Trigonal Mn2NCl from first principles

Mn2NCl was modelled from Mn2NF (R-3m; itself made from MnO by substitution) by replacing F by Cl.

We optimised the atoms and lattice with plane-wave PBE in VASP, keeping the symmetry. We then ran the hybrid HSEsol (our DFT code) on the result. For comparison we relaxed it with r2SCAN (our DFT code).

Computing times, on virtual CPUs of a shared Intel Xeon (Granite Rapids) server
Method | k-points | One run
PBE (VASP) | 13×13×13 | not given
r2SCAN (our DFT code) | 13×13×13 | 2.4 min on 1 CPU
HSEsol (our DFT code) | 8×8×8 | 4.1 min on 4 CPUs
One run is the wall time to compute the 4-atom cell from scratch, at fixed geometry with those k-points, plus any analysis of its bands, orbitals and charges, which differs between methods.

A machine-learned potential finds that this structure, once disturbed, distorts and gains at least 101 meV per atom. The density of states is a broadened average over interpolated bands, and can be 20% or more from the value at the Fermi level itself. The formation energy's elemental references include antiferromagnetic fcc Mn. The Fermi velocity is from interpolated bands, which at times puts it 10 to 20% too low. Bulk Mn2NCl was computed with parallel spins. At its relaxed geometry under PBE, the lower of two antiparallel starts ends about 285 meV per magnetic atom lower, so the moment, gap and stability given are not the ground state's.

The crystal is trigonal (R-3m). Its primitive cell in JSON:
{"lattice_angstrom": [[-1.6048, -2.7797, 0.0], [-3.2097, 0.0, 0.0], [1.6048, -0.9266, -5.6885]], "species": ["N", "Cl", "Mn", "Mn"], "fractional": [[0.0, 0.0, 0.0], [0.5, 0.0, 0.5], [0.2845, 0.431, 0.1465], [0.7155, 0.569, 0.8535]]}

Property | PBE | HSEsol | r2SCAN
Formation energy (eV/atom) | −0.200 | n/a | n/a
Spin moment per atom (μB) | 1.41 | 2.29 | 2.42
Volume per atom (Å³) | 12.69 | n/a | n/a
Density of states at E_F (states/eV per atom) | 0.59 | n/a | 0.31
Mean Fermi velocity (10⁵ m/s) | 2.5 | n/a | 2.7

It has no band gap in PBE, and the states at the Fermi level are mainly Mn d. Local-orbital PBEsol in the program SIESTA disagrees on the formation energy, giving −0.504 eV/atom.